Au2In5Sn3 (P1)

Au2In5Sn3 was built from AuSn4 (Aea2) by replacing 62.5% of the Sn by In in an ordered pattern.

Structure relaxed by r2SCAN in our DFT code. Relaxed separately: PBEsol (our DFT code), the machine-learned potential PET-OMat-S and the hybrid HISS (our DFT code).

Computing times, on virtual CPUs of a shared AMD EPYC server
Method | k-points | One run
r2SCAN (our DFT code) | 5×6×6 | 3.2 min on 2 CPUs
PBEsol (our DFT code) | 5×6×6 | 3.5 min on 1 CPU
r2SCAN+SOC (our DFT code) | 5×6×6 | 7.9 min on 6 CPUs
TASK (VASP) | 5×6×6 | not given
HSE06 (our DFT code) | 5×6×6 | 2.5 min on 8 CPUs
HISS (our DFT code) | 5×6×6 | 2.8 min on 8 CPUs
PET-OMat-S | n/a | under 1 s on 1 CPU
One run is the wall time to compute the 10-atom cell from scratch, at fixed geometry with those k-points, plus any analysis of its bands, orbitals and charges, which differs between methods.

HISS tends to make a metal's bands too wide and its moments too large, so a GGA is often nearer to measurement. HISS is a doubly range-separated hybrid on PBE, with exact exchange only at middle range. The density of states is a broadened average over interpolated bands, and can be 20% or more from the value at the Fermi level itself.

The crystal is triclinic (P1). Its primitive cell in fractional coordinates:
a, b, c = 6.388, 6.785, 6.768 Å; α, β, γ = 58.14°, 90.27°, 90.64°
In 0.8333 0.799 0.4559
In 0.1749 0.4539 0.791
In 0.6669 0.2898 0.9563
In 0.1638 0.529 0.1864
In 0.3362 0.0281 0.6934
Sn 0.3245 0.943 0.2983
Sn 0.8309 0.1969 0.5346
Sn 0.6679 0.6918 0.0276
Au 0.9997 0.9937 0.9891
Au 0.5019 0.4943 0.4871

At 0 K, r2SCAN finds no imaginary vibration at the zone centre.

Property | r2SCAN | PBEsol | PET-OMat-S | HISS
Formation energy (eV/atom) | −0.103 | −0.134 | −0.121 | n/a
Volume per atom (Å³) | 24.91 | 24.28 | 25.96 | 24.60
Bulk modulus (GPa) | n/a | 60 | 45 | n/a
Density of states within 0.4 eV of E_F (states/eV per atom) | 0.38 | 0.40 | n/a | 0.33
Shear modulus (GPa) | n/a | 15 | 10 | n/a
Debye temperature from elasticity (K) | n/a | 152 | 124 | n/a

It has no band gap in r2SCAN. It has none in HSE06 or HISS either. With 6×7×7 k-points in place of 5×6×6, r2SCAN gives a density of states within 0.4 eV of E_F of 0.42 states/eV per atom.